Relaxed structures: W3Mo

One point defect at a time was put into W3Mo: W-on-Mo antisite; W vacancy (next to 4 Mo and 4 W); Mo-on-W antisite (next to 4 Mo and 4 W). The perfect cell has 32 atoms. Its lattice was held, and the atoms relaxed.

W3Mo (P4/mmm), relaxed in optB88-vdW (CP2K):
{"group": "P4/mmm", "cell": {"a": 4.495, "c": 3.182}, "sites": [["Mo", "1c", 0.5, 0.5, 0], ["W", "1a", 0, 0, 0], ["W", "2e", 0, 0.5, 0.5]]}

A neutral W-on-Mo antisite in W3Mo (P4/mmm), 32-atom cell, relaxed in r2SCAN (our DFT code):
{"group": "I4/mmm", "cell": {"a": 8.945, "c": 12.673}, "sites": [["Mo", "2a", 0, 0, 0], ["Mo", "4c", 0, 0.5, 0], ["Mo", "4d", 0, 0.5, 0.25], ["Mo", "4e", 0, 0, 0.25], ["W", "2b", 0, 0, 0.5], ["W", "8f", 0.25, 0.25, 0.25], ["W", "8h", 0.25, 0.25, 0.5], ["W", "16n", 0, 0.2499, 0.125], ["W", "16n", 0, 0.2502, 0.3749]]}

A neutral W-on-Mo antisite in W3Mo (P4/mmm), 32-atom cell, relaxed in PBEsol (our DFT code):
{"group": "I4/mmm", "cell": {"a": 8.901, "c": 12.601}, "sites": [["Mo", "2a", 0, 0, 0], ["Mo", "4c", 0, 0.5, 0], ["Mo", "4d", 0, 0.5, 0.25], ["Mo", "4e", 0, 0, 0.2499], ["W", "2b", 0, 0, 0.5], ["W", "8f", 0.25, 0.25, 0.25], ["W", "8h", 0.25, 0.25, 0], ["W", "16n", 0, 0.2499, 0.125], ["W", "16n", 0, 0.2503, 0.3749]]}

A neutral W vacancy (next to 4 Mo and 4 W) in W3Mo (P4/mmm), 32-atom cell, relaxed in r2SCAN (our DFT code):
{"group": "Immm", "cell": {"a": 8.945, "b": 8.945, "c": 12.673}, "sites": [["Mo", "8l", 0, 0.2509, 0.1246], ["Mo", "8l", 0, 0.252, 0.3757], ["W", "2a", 0, 0, 0], ["W", "2c", 0, 0, 0.5], ["W", "2d", 0, 0.5, 0], ["W", "4i", 0, 0, 0.2499], ["W", "4j", 0, 0.5, 0.2521], ["W", "8k", 0.25, 0.25, 0.25], ["W", "8m", 0.2485, 0.5, 0.376], ["W", "8m", 0.2498, 0.5, 0.1248], ["W", "8n", 0.2476, 0.2519, 0.5]]}

A neutral W vacancy (next to 4 Mo and 4 W) in W3Mo (P4/mmm), 32-atom cell, relaxed in PBEsol (our DFT code):
{"group": "Immm", "cell": {"a": 8.901, "b": 8.901, "c": 12.601}, "sites": [["Mo", "8l", 0, 0.2511, 0.1245], ["Mo", "8l", 0, 0.2521, 0.3758], ["W", "2a", 0, 0, 0], ["W", "2c", 0, 0, 0.5], ["W", "2d", 0, 0.5, 0], ["W", "4i", 0, 0, 0.2499], ["W", "4j", 0, 0.5, 0.2521], ["W", "8k", 0.25, 0.25, 0.25], ["W", "8m", 0.2484, 0.5, 0.3761], ["W", "8m", 0.2496, 0.5, 0.1247], ["W", "8n", 0.2476, 0.2518, 0.5]]}

A neutral Mo-on-W antisite (next to 4 Mo and 4 W) in W3Mo (P4/mmm), 32-atom cell, relaxed in r2SCAN (our DFT code):
{"group": "Immm", "cell": {"a": 8.945, "b": 8.945, "c": 12.673}, "sites": [["Mo", "2a", 0, 0, 0], ["Mo", "8l", 0, 0.2498, 0.1249], ["Mo", "8l", 0, 0.25, 0.375], ["W", "2b", 0, 0.5, 0.5], ["W", "2c", 0, 0, 0.5], ["W", "2d", 0, 0.5, 0], ["W", "4i", 0, 0, 0.25], ["W", "4j", 0, 0.5, 0.25], ["W", "8k", 0.25, 0.25, 0.25], ["W", "8m", 0.2498, 0, 0.1249], ["W", "8m", 0.25, 0.5, 0.125], ["W", "8n", 0.2499, 0.25, 0.5]]}

A neutral Mo-on-W antisite (next to 4 Mo and 4 W) in W3Mo (P4/mmm), 32-atom cell, relaxed in PBEsol (our DFT code):
{"group": "Immm", "cell": {"a": 8.901, "b": 8.901, "c": 12.601}, "sites": [["Mo", "2a", 0, 0, 0], ["Mo", "8l", 0, 0.2498, 0.1249], ["Mo", "8l", 0, 0.25, 0.375], ["W", "2b", 0, 0.5, 0.5], ["W", "2c", 0, 0, 0.5], ["W", "2d", 0, 0.5, 0], ["W", "4i", 0, 0, 0.25], ["W", "4j", 0, 0.5, 0.25], ["W", "8k", 0.25, 0.25, 0.25], ["W", "8m", 0.2497, 0, 0.1249], ["W", "8m", 0.2499, 0.5, 0.125], ["W", "8n", 0.25, 0.25, 0]]}

A neutral Mo-on-W antisite (next to 4 Mo and 4 W) in W3Mo (P4/mmm), 32-atom cell, relaxed in optB88-vdW (CP2K):
{"group": "Immm", "cell": {"a": 8.989, "b": 8.989, "c": 12.73}, "sites": [["Mo", "2a", 0, 0, 0], ["Mo", "8l", 0, 0.2498, 0.1249], ["Mo", "8l", 0, 0.25, 0.375], ["W", "2b", 0, 0.5, 0.5], ["W", "2c", 0, 0, 0.5], ["W", "2d", 0, 0.5, 0], ["W", "4i", 0, 0, 0.2501], ["W", "4j", 0, 0.5, 0.25], ["W", "8k", 0.25, 0.25, 0.25], ["W", "8m", 0.2499, 0.5, 0.125], ["W", "8m", 0.25, 0.5, 0.375], ["W", "8n", 0.2499, 0.2499, 0.5]]}
